Crystal record: Ga10P8SbAs (Pm)

This crystal was modelled from Ga5P4As (R3m; itself made from GaP by substitution) by replacing 50% of the As by Sb in an ordered pattern.

We optimised the atoms and lattice with plane-wave PBE in ABINIT, keeping the symmetry. We then ran the hybrid HSE06@PBE (GPAW) on the result. For comparison we relaxed it with the machine-learned potential MACE-MPA-0.

Computing times, on virtual CPUs of a shared server
Method | k-points | One run
PBE (ABINIT) | 6×3×2 | not given
SCAN (GPAW) | 6×3×2 | 8.9 min on 8 CPUs
HSE06@PBE (GPAW) | 3×2×1 | 74 s on 4 CPUs
MACE-MPA-0 | n/a | under 1 s on 1 CPU
One run is the wall time to compute the 20-atom cell from scratch, at fixed geometry with those k-points, plus any analysis of its bands, orbitals and charges, which differs between methods.

The formation energy's elemental references include orthorhombic P.

The crystal is monoclinic (Pm). Its primitive cell in POSCAR format:
Ga10P8SbAs
1.0
-1.9813 -3.4316 0
-5.9377 3.4281 -0.0021
1.9749 -1.1402 -16.1834
P Ga Sb As
8 10 1 1
Direct
0 0.8507 0.554
0.5 0.3512 0.5508
0.5 0.9503 0.3586
0 0.455 0.3557
0.5 0.1504 0.9417
0 0.6454 0.944
0 0.2493 0.7462
0.5 0.749 0.749
0 0.995 0.9862
0.5 0.4991 0.9945
0.5 0.1002 0.7942
0 0.5965 0.7961
0 0.2007 0.5988
0.5 0.6994 0.6012
0 0.8016 0.4068
0.5 0.3021 0.4027
0.5 0.8902 0.2123
0 0.4152 0.2085
0 0.0491 0.1486
0.5 0.5496 0.15

Property | PBE | HSE06@PBE | MACE-MPA-0
Band gap (eV) | 0.27 | 1.04 | n/a
Formation energy (eV/atom) | −0.363 | n/a | −0.373
Volume per atom (Å³) | 21.98 | n/a | 21.93
Bulk modulus (GPa) | n/a | n/a | 74

The PBE gap is so narrow that the bands may be crossed or inverted.

At 0 K, MACE-MPA-0 finds no imaginary vibration in a supercell of 80 atoms.